Crystal record: In2NiSn (P3m1)

In2NiSn was built from Ag2CuSn (P3m1; itself made from Ag3Sn by substitution) by replacing Ag by In, then replacing Cu by Ni.

The geometry is from PBE (VASP, 500 eV cutoff) under symmetry constraints. Values from the machine-learned potential SevenNet-l3i5 follow a separate relaxation.

Computing times, on virtual CPUs of a shared server
Method | k-points | One run
PBE (VASP) | 13×13×4 | 3.9 min on 1 CPU
SevenNet-l3i5 | n/a | under 1 s on 1 CPU
One run is the wall time to compute the 4-atom cell from scratch, at fixed geometry with those k-points, plus any analysis of its bands, orbitals and charges, which differs between methods.

A machine-learned potential finds that this structure, once disturbed, distorts and gains at least 77 meV per atom. The density of states is a broadened average over interpolated bands, and can be 20% or more from the value at the Fermi level itself. In a related crystal, the mean Fermi velocity still moved on a denser k-mesh. The properties listed below are for a state with no moment on Ni. The Fermi velocity is from interpolated bands, which at times puts it 10 to 20% too low.

{"space_group": "P3m1 (No. 156)", "abc_angstrom": [3.393, 3.393, 9.168], "angles": [90, 90, 120], "sites": [["Ni", "1a", 0, 0, 0.2475], ["In", "1b", 0.3333, 0.6667, 0.4469], ["In", "1a", 0, 0, 0.7471], ["Sn", "1b", 0.3333, 0.6667, 0.0585]]}

Property | Method and value
Formation energy (eV/atom) | PBE gives 0.044, SevenNet-l3i5 gives 0.016
Volume per atom (Å³) | PBE gives 22.86, SevenNet-l3i5 gives 22.20
Density of states at E_F (states/eV per atom) | PBE gives 0.53
Mean Fermi velocity (10⁵ m/s) | PBE gives 6.9

It has no band gap in PBE.

At 0 K, SevenNet-l3i5 finds it unstable, with imaginary vibration in a supercell of 64 atoms (down to 87i cm⁻¹). In PBE it is unstable against its elements.